KNa4I5 (I4/mmm)

The starting structure is a calculated one from the Alexandria database (agm003653119).

Method
The geometry is from r2SCAN (VASP, 450 eV cutoff) under symmetry constraints. Values from PBEsol (Quantum ESPRESSO) and the machine-learned potential PET-MAD-S 1.6+D3(BJ) follow a separate relaxation.

Computing times, on virtual CPUs of a shared Intel Xeon server
Method | k-points | One run
r2SCAN (VASP) | 6×6×6 | not given
PBEsol (Quantum ESPRESSO) | 6×6×6 | 2.7 min on 8 CPUs
MS-PBEl (VASP) | 6×6×6 | not given
HSE06 (VASP) | 3×3×3 | not given
HSEsol (VASP) | 3×3×3 | not given
PET-MAD-S 1.6+D3(BJ) | n/a | under 1 s on 1 CPU
One run is the wall time to compute the 10-atom cell from scratch, at fixed geometry with those k-points, plus any analysis of its bands, orbitals and charges, which differs between methods.

Spin-orbit coupling is left out of the properties listed below, though the crystal holds I. The formation energy's elemental references include the I2 molecule.

Structure
Tetragonal, I4/mmm (No. 139), with a = 4.686 Å, c = 32.776 Å
Na 4e (0, 0, 0.2019), 4e (0, 0, 0.3973)
K 2a (0, 0, 0)
I 2b (0, 0, 1/2), 4e (0, 0, 0.1051), 4e (0, 0, 0.2991)

K has 6 I at 3.31 to 3.45 Å; Na has 6 I at 3.17 to 3.37 Å.

Properties
Property | Method and value
Band gap (eV) | r2SCAN gives 4.33, PBEsol gives 3.51
Formation energy (eV/atom) | r2SCAN gives −1.630, PBEsol gives −1.445, PET-MAD-S 1.6+D3(BJ) gives −1.718
Volume per atom (Å³) | r2SCAN gives 35.99, PBEsol gives 35.05, PET-MAD-S 1.6+D3(BJ) gives 34.45
Bulk modulus (GPa) | PET-MAD-S 1.6+D3(BJ) gives 18
Harmonic-mean electron mass (m_e) | r2SCAN gives 0.301, PBEsol gives 0.275
Harmonic-mean hole mass (m_e) | r2SCAN gives 1.07, PBEsol gives 0.87
Highest TO phonon at Γ (cm⁻¹) | PBEsol gives 157, PET-MAD-S 1.6+D3(BJ) gives 172

In r2SCAN the gap is direct; the valence edge is mainly I p; the conduction edge is mainly I s and Na s.

Stability
At 0 K, PBEsol finds no imaginary vibration at the zone centre.